Relaxed structures: GdRu4Sn6

Films of GdRu4Sn6 were cut with (001) or (100) faces. Each has the bulk's composition, and bare surfaces. The in-plane lattice was held at the bulk's, and all atoms relaxed.

GdRu4Sn6 (I-42m), spin-polarized, relaxed in PBEsol:
{"group": "I-42m", "cell": {"a": 6.83, "c": 9.765}, "sites": [["Gd", "2a", 0, 0, 0], ["Ru", "8i", 0.1724, 0.1724, 0.5771], ["Sn", "4c", 0, 0.5, 0], ["Sn", "8i", 0.1762, 0.1762, 0.2935]]}

The (001) surface of GdRu4Sn6 (I-42m), 9.8 Å film, spin-polarized, relaxed in PBEsol:
22
Lattice="6.8299 0 0 0 6.8299 0 0 0 21.915" pbc="T T F"
Sn 1.102 1.102 6.528
Sn 5.728 5.728 6.528
Ru 5.528 1.302 7.826
Ru 1.302 5.528 7.826
Sn 3.415 0 8.493
Sn 0 3.415 8.493
Gd 3.415 3.415 8.608
Ru 1.098 1.098 9.28
Ru 5.732 5.732 9.28
Sn 5.563 1.266 10.528
Sn 1.266 5.563 10.528
Sn 2.148 2.148 11.387
Sn 4.681 4.681 11.387
Ru 4.513 2.317 12.635
Ru 2.317 4.513 12.635
Gd 0 0 13.307
Sn 3.415 0 13.422
Sn 0 3.415 13.422
Ru 2.113 2.113 14.089
Ru 4.717 4.717 14.089
Sn 4.517 2.313 15.387
Sn 2.313 4.517 15.387

The (100) surface of GdRu4Sn6 (I-42m), 10.2 Å film, spin-polarized, relaxed in PBEsol:
33
Lattice="9.7649 0 0 0 6.8299 0 0 0 22.2371" pbc="T T F"
Sn 2.155 1.94 6.551
Sn 7.609 4.89 6.551
Ru 8.918 2.551 6.735
Ru 0.847 4.279 6.735
Sn 0 0 7.423
Sn 4.882 0 7.563
Gd 4.882 3.415 7.993
Ru 0.734 2.251 8.837
Ru 9.03 4.579 8.837
Sn 7.768 2.179 9.019
Sn 1.997 4.651 9.019
Sn 2.872 1.179 9.878
Ru 5.604 1.198 9.907
Ru 4.161 5.631 9.907
Sn 6.893 5.651 9.878
Gd 0 0 11.119
Sn 0 3.415 11.119
Sn 4.882 3.415 11.119
Ru 4.161 1.198 12.33
Ru 5.604 5.631 12.33
Sn 6.893 1.179 12.359
Sn 2.872 5.651 12.359
Sn 1.997 2.179 13.218
Sn 7.768 4.651 13.218
Ru 9.03 2.251 13.401
Ru 0.734 4.579 13.401
Gd 4.882 3.415 14.244
Sn 4.882 0 14.675
Sn 0 0 14.814
Ru 0.847 2.551 15.502
Ru 8.918 4.279 15.502
Sn 7.609 1.94 15.686
Sn 2.155 4.89 15.686
